Crystal record: Ti2NbS4Se2 (P3m1)

This crystal was modelled from Hf2TaS4Se2 (P3m1; itself made from HfS2 by substitution) by replacing Ta by Nb, then replacing Hf by Ti.

The geometry is from rev-vdW-DF2 (VASP, 450 eV cutoff) under symmetry constraints.

Computing times, on virtual CPUs of a shared server
Method | k-points | One run
rev-vdW-DF2 (VASP) | 10×10×2 | 2.4 min on 8 CPUs
One run is the wall time to compute the 9-atom cell from scratch, at fixed geometry with those k-points, plus any analysis of its bands, orbitals and charges, which differs between methods.

The density of states is a broadened average over interpolated bands, and can be 20% or more from the value at the Fermi level itself. The formation energy's elemental references include the S8 molecule.

Formation energy (eV/atom): rev-vdW-DF2 gives −1.269
Volume per atom (Å³): rev-vdW-DF2 gives 19.72
Density of states at E_F (states/eV per atom): rev-vdW-DF2 gives 0.37

It has no band gap in rev-vdW-DF2, and the states at the Fermi level are mainly Nb d and Ti d.

{"space_group": "P3m1 (No. 156)", "abc_angstrom": [3.414, 3.414, 17.587], "angles": [90, 90, 120], "sites": [["S", "1c", 0.6667, 0.3333, 0.4127], ["S", "1b", 0.3333, 0.6667, 0.5693], ["S", "1c", 0.6667, 0.3333, 0.092], ["S", "1b", 0.3333, 0.6667, 0.2516], ["Se", "1c", 0.6667, 0.3333, 0.7521], ["Se", "1b", 0.3333, 0.6667, 0.9213], ["Ti", "1a", 0, 0, 0.0144], ["Ti", "1a", 0, 0, 0.332], ["Nb", "1a", 0, 0, 0.6547]]}